Hexagonal Zn2Ag3In3 from first principles

Zn2Ag3In3 was modelled from Mg2Ag3In3 (P-6m2; itself made from MgCd3 by substitution) by replacing Mg by Zn.

PBE: plane-wave DFT (VASP), gave the structure
PET-MAD-S 1.6: machine-learned potential, relaxed for itself

Computing times, on virtual CPUs of a shared server
Method | k-points | One run
PBE (VASP) | 7×7×8 | 3.7 min on 1 CPU
PET-MAD-S 1.6 | n/a | under 1 s on 1 CPU
One run is the wall time to compute the 8-atom cell from scratch, at fixed geometry with those k-points, plus any analysis of its bands, orbitals and charges, which differs between methods.

A machine-learned potential finds that this structure, once disturbed, distorts and gains at least 21 meV per atom. The density of states is a broadened average over interpolated bands, and can be 20% or more from the value at the Fermi level itself.

The crystal is hexagonal (P-6m2). Its primitive cell in extended XYZ format, in Å:
8
Lattice="6.4347 0 0 -3.2173 5.5726 0 0 0 4.5135" pbc="T T T"
Zn 3.217 1.858 2.257
Zn 0 3.715 0
Ag 0 2.009 2.257
Ag -1.478 4.568 2.257
Ag 1.478 4.568 2.257
In 3.217 3.723 0
In 1.601 0.925 0
In 4.833 0.925 0

Method | Formation energy (eV/atom) | Volume per atom (Å³) | Bulk modulus (GPa) | Density of states at E_F (states/eV per atom)
PBE | 0.056 | 20.23 | n/a | 0.31
PET-MAD-S 1.6 | 0.033 | 19.16 | 61 | n/a

It has no band gap in PBE. Local-orbital BLYP in the program SIESTA disagrees on the volume per atom, giving 22.96 Å³.

At 0 K, PET-MAD-S 1.6 finds a vibration that is very soft or unstable. In PBE it is unstable against its elements.